Relaxed structures: YAuIn

Films of YAuIn with (10-10) faces were cut to different thicknesses. Each has the bulk's composition, and bare surfaces. The in-plane lattice was held at the bulk's, and all atoms relaxed.

YAuIn (P-62m), relaxed in r2SCAN:
{"group": "P-62m", "cell": {"a": 7.675, "c": 4.025}, "sites": [["Au", "1a", 0, 0, 0], ["Au", "2d", "1/3", "2/3", 0.5], ["In", "3g", 0, 0.2587, 0.5], ["Y", "3f", 0, 0.5946, 0]]}

YAuIn (P-62m), relaxed in PBEsol:
{"group": "P-62m", "cell": {"a": 7.618, "c": 3.972}, "sites": [["Au", "1a", 0, 0, 0], ["Au", "2d", "1/3", "2/3", 0.5], ["In", "3g", 0, 0.2597, 0.5], ["Y", "3f", 0, 0.5948, 0]]}

The (10-10) surface of YAuIn (P-62m), 6.6 Å film, relaxed in r2SCAN:
9
Lattice="4.0254 0 0 0 7.6743 0 0 0 18.3534" pbc="T T F"
Y 0 5.453 6.69
Au 2.013 0.027 7.126
In 2.013 2.85 7.189
Y 0 0.781 9.177
Au 0 3.717 9.177
In 2.013 5.701 9.177
Au 2.013 0.027 11.227
In 2.013 2.85 11.165
Y 0 5.453 11.663

The (10-10) surface of YAuIn (P-62m), 6.6 Å film, relaxed in PBEsol:
9
Lattice="3.9727 0 0 0 7.6179 0 0 0 18.3534" pbc="T T F"
Y 0 5.432 6.723
Au 1.986 0.025 7.121
In 1.986 2.82 7.233
Y 0 0.749 9.177
Au 0 3.687 9.177
In 1.986 5.673 9.177
In 1.986 2.82 11.12
Au 1.986 0.025 11.232
Y 0 5.432 11.631

The (10-10) surface of YAuIn (P-62m), 13.2 Å film, relaxed in r2SCAN:
18
Lattice="4.0254 0 0 0 7.6743 0 0 0 24.9508" pbc="T T F"
Y 0 5.429 6.655
Au 2.013 0.017 7.099
In 2.013 2.864 7.128
Y 0 0.767 9.113
Au 0 3.78 9.148
In 2.013 5.759 9.227
In 2.013 2.85 10.88
Au 2.013 0.007 11.34
Y 0 5.387 11.865
Y 0 1.549 13.086
Au 2.013 3.844 13.611
In 2.013 6.687 14.071
In 2.013 1.922 15.724
Y 0 4.604 15.837
Au 0 7.617 15.803
In 2.013 6.701 17.822
Au 2.013 3.855 17.852
Y 0 1.592 18.296

The (10-10) surface of YAuIn (P-62m), 13.2 Å film, relaxed in PBEsol:
18
Lattice="3.9727 0 0 0 7.6179 0 0 0 24.9508" pbc="T T F"
Y 0 5.415 6.693
Au 1.986 0.025 7.118
In 1.986 2.852 7.18
Y 0 0.751 9.136
Au 0 3.752 9.176
In 1.986 5.728 9.242
In 1.986 2.809 10.896
Au 1.986 7.612 11.356
Y 0 5.336 11.866
Y 0 1.527 13.085
Au 1.986 3.803 13.595
In 1.986 6.618 14.054
In 1.986 1.919 15.709
Y 0 4.56 15.815
Au 0 7.561 15.775
Au 1.986 3.834 17.832
In 1.986 6.661 17.77
Y 0 1.606 18.258

The (10-10) surface of YAuIn (P-62m), 19.8 Å film, relaxed in r2SCAN:
27
Lattice="4.0254 0 0 0 7.6743 0 0 0 31.5482" pbc="T T F"
Y 0 5.437 6.614
Au 2.013 0.024 7.064
In 2.013 2.873 7.097
Y 0 0.762 9.082
Au 0 3.777 9.112
In 2.013 5.759 9.201
In 2.013 2.847 10.852
Au 2.013 0.004 11.325
Y 0 5.374 11.831
Y 0 1.56 13.07
Au 2.013 3.834 13.568
In 2.013 6.684 14.053
Au 0 0 15.774
In 2.013 1.984 15.774
Y 0 4.562 15.774
In 2.013 6.684 17.495
Au 2.013 3.834 17.98
Y 0 1.56 18.478
Y 0 5.374 19.717
Au 2.013 0.004 20.223
In 2.013 2.847 20.696
In 2.013 5.759 22.347
Au 0 3.777 22.436
Y 0 0.762 22.467
Au 2.013 0.024 24.485
In 2.013 2.873 24.452
Y 0 5.437 24.934

The (10-10) surface of YAuIn (P-62m), 19.8 Å film, relaxed in PBEsol:
27
Lattice="3.9727 0 0 0 7.6179 0 0 0 31.5482" pbc="T T F"
Y 0 5.422 6.675
Au 1.986 0.032 7.108
In 1.986 2.861 7.178
Y 0 0.752 9.127
Au 0 3.756 9.168
In 1.986 5.732 9.241
In 1.986 2.811 10.894
Au 1.986 7.614 11.363
Y 0 5.328 11.857
Y 0 1.54 13.093
Au 1.986 3.8 13.582
In 1.986 6.623 14.059
In 1.986 1.972 15.774
Y 0 4.525 15.774
Au 0 7.612 15.774
In 1.986 6.623 17.489
Au 1.986 3.8 17.966
Y 0 1.54 18.456
Y 0 5.328 19.691
Au 1.986 7.614 20.185
In 1.986 2.811 20.655
In 1.986 5.732 22.308
Y 0 0.752 22.421
Au 0 3.756 22.38
Au 1.986 0.032 24.44
In 1.986 2.861 24.37
Y 0 5.422 24.873
